Crystal record: Mn3ZnSeTe3 (P3m1)

This crystal was derived from Cd3HgSeTe3 (P3m1; itself made from CdTe by substitution) by replacing Hg by Zn, then replacing Cd by Mn.

Method
The geometry is from r2SCAN (VASP, 500 eV cutoff) under symmetry constraints. Single-point runs followed with the hybrid HSE06 (VASP). Values from PBEsol (VASP) follow a separate relaxation.

Computing times, on virtual CPUs of a shared Intel Xeon server
Method | k-points | One run
r2SCAN (VASP) | 9×9×3 | not given
PBEsol (VASP) | 9×9×3 | not given
MS2 (GPAW) | 9×9×3 | 4.4 min on 8 CPUs
HSE06 (VASP) | 5×5×2 | not given
PBEsol+DMFT (w2dynamics) | 10×10×2 | not given
One run is the wall time to compute the 8-atom cell from scratch, at fixed geometry with those k-points, plus any analysis of its bands, orbitals and charges, which differs between methods. DMFT's k-points and times are for primitive cells, which can have fewer atoms, and one run covers its bands and all the iterations of its loop.

Spin-orbit coupling is left out of the properties listed below, though the crystal holds Te. The formation energy's elemental references include antiferromagnetic fcc Mn. The spins were started parallel, and another order may lie lower.

Properties
Band gap (eV): r2SCAN gives 0.67, HSE06 gives 1.43, PBEsol gives 0.00
Formation energy (eV/atom): r2SCAN gives −0.629, PBEsol gives −0.066
Spin moment per atom (μB): r2SCAN gives 1.88, HSE06 gives 1.87, PBEsol gives 1.85
Volume per atom (Å³): r2SCAN gives 29.73, PBEsol gives 28.32

In r2SCAN the valence edge is mainly Te p and Mn d; the conduction edge is mainly Mn d. Dynamical mean-field theory (PBEsol+DMFT in w2dynamics; U = 6 eV and J = 0.76 eV on Mn d; a static U of 3 eV on Se p and 2 eV on Te p) describes the paramagnet at 600 K. Such results depend on U and J, and a gap is typically 0.6 eV off. The paramagnet is an insulator, whose gap is set by a wide band with few states. It has a gap of about 1.5 eV and unscreened d moments of up to 4.8 μB.

Stability
At 0 K, the machine-learned potential PET-OMat-S finds no imaginary vibration in a supercell of 32 atoms.

Structure
data_Mn3ZnSeTe3
_symmetry_space_group_name_H-M 'P3m1'
_symmetry_Int_Tables_number 156
_cell_length_a 4.374
_cell_length_b 4.374
_cell_length_c 14.352
_cell_angle_alpha 90
_cell_angle_beta 90
_cell_angle_gamma 120
loop_
_atom_site_label
_atom_site_fract_x
_atom_site_fract_y
_atom_site_fract_z
Se1 0.3333 0.6667 0.9427
Mn1 0 0 0.9909
Mn2 0 0 0.5007
Mn3 0.3333 0.6667 0.7649
Te1 0 0 0.1837
Te2 0.3333 0.6667 0.4299
Te3 0 0 0.6926
Zn1 0.3333 0.6667 0.2446